Relaxed structures: CaAg2Ge2

Films of CaAg2Ge2 with (100) faces were cut to different thicknesses. Each has the bulk's composition, and bare surfaces. The in-plane lattice was held at the bulk's, and all atoms relaxed.

The (100) surface of CaAg2Ge2 (I4/mmm), 4.3 Å film, relaxed in r2SCAN (VASP):
10
Lattice="10.9272 0 0 0 4.3176 0 0 0 15.1446" pbc="T T F"
Ge 1.232 2.159 6.35
Ge 9.695 2.159 6.35
Ag 2.622 0 6.643
Ag 8.305 0 6.643
Ca 5.464 2.159 6.917
Ca 0 0 8.228
Ag 2.841 2.159 8.502
Ag 8.086 2.159 8.502
Ge 4.232 0 8.794
Ge 6.695 0 8.794

The (100) surface of CaAg2Ge2 (I4/mmm), 4.3 Å film, relaxed in PBEsol (GPAW):
10
Lattice="10.7686 0 0 0 4.2949 0 0 0 15.1446" pbc="T T F"
Ge 1.246 2.147 6.318
Ge 9.523 2.147 6.318
Ag 2.605 0 6.653
Ag 8.163 0 6.653
Ca 5.384 2.147 6.921
Ca 0 0 8.223
Ag 2.779 2.147 8.492
Ag 7.99 2.147 8.492
Ge 4.139 0 8.826
Ge 6.63 0 8.826

The (100) surface of CaAg2Ge2 (I4/mmm), 6.4 Å film, relaxed in r2SCAN (VASP):
15
Lattice="10.9272 0 0 0 4.3176 0 0 0 17.2892" pbc="T T F"
Ge 1.193 2.159 6.267
Ge 9.734 2.159 6.267
Ag 2.514 0 6.636
Ag 8.414 0 6.636
Ca 5.464 2.159 6.825
Ca 0 0 8.645
Ge 4.205 0 8.645
Ge 6.723 0 8.645
Ag 2.626 2.159 8.645
Ag 8.301 2.159 8.645
Ca 5.464 2.159 10.464
Ag 2.514 0 10.653
Ag 8.414 0 10.653
Ge 1.193 2.159 11.022
Ge 9.734 2.159 11.022

The (100) surface of CaAg2Ge2 (I4/mmm), 6.4 Å film, relaxed in PBEsol (GPAW):
15
Lattice="10.7686 0 0 0 4.2949 0 0 0 17.2892" pbc="T T F"
Ge 1.204 2.147 6.254
Ge 9.565 2.147 6.254
Ag 2.494 0 6.639
Ag 8.275 0 6.639
Ca 5.384 2.147 6.814
Ca 0 0 8.645
Ge 4.125 0 8.645
Ge 6.643 0 8.645
Ag 2.578 2.147 8.645
Ag 8.191 2.147 8.645
Ca 5.384 2.147 10.475
Ag 2.494 0 10.65
Ag 8.275 0 10.65
Ge 1.204 2.147 11.035
Ge 9.565 2.147 11.035

The (100) surface of CaAg2Ge2 (I4/mmm), 8.6 Å film, relaxed in r2SCAN (VASP):
20
Lattice="10.9272 0 0 0 4.3176 0 0 0 19.4338" pbc="T T F"
Ge 1.184 2.159 6.329
Ge 9.743 2.159 6.329
Ag 2.519 0 6.632
Ag 8.408 0 6.632
Ca 5.464 2.159 6.835
Ge 4.247 0 8.588
Ge 6.681 0 8.588
Ca 0 0 8.672
Ag 2.672 2.159 8.654
Ag 8.255 2.159 8.654
Ag 2.792 0 10.78
Ag 8.135 0 10.78
Ge 1.217 2.159 10.846
Ca 5.464 2.159 10.762
Ge 9.71 2.159 10.846
Ca 0 0 12.598
Ag 2.945 2.159 12.802
Ag 7.983 2.159 12.802
Ge 4.28 0 13.105
Ge 6.647 0 13.105

The (100) surface of CaAg2Ge2 (I4/mmm), 8.6 Å film, relaxed in PBEsol (GPAW):
20
Lattice="10.7686 0 0 0 4.2949 0 0 0 19.4338" pbc="T T F"
Ge 1.203 2.147 6.317
Ge 9.566 2.147 6.317
Ag 2.5 0 6.625
Ag 8.269 0 6.625
Ca 5.384 2.147 6.825
Ge 4.159 0 8.597
Ge 6.61 0 8.597
Ag 2.625 2.147 8.645
Ag 8.143 2.147 8.645
Ca 0 0 8.669
Ag 2.759 0 10.789
Ag 8.01 0 10.789
Ge 1.226 2.147 10.837
Ca 5.384 2.147 10.764
Ge 9.543 2.147 10.837
Ca 0 0 12.609
Ag 2.884 2.147 12.809
Ag 7.884 2.147 12.809
Ge 4.181 0 13.117
Ge 6.587 0 13.117
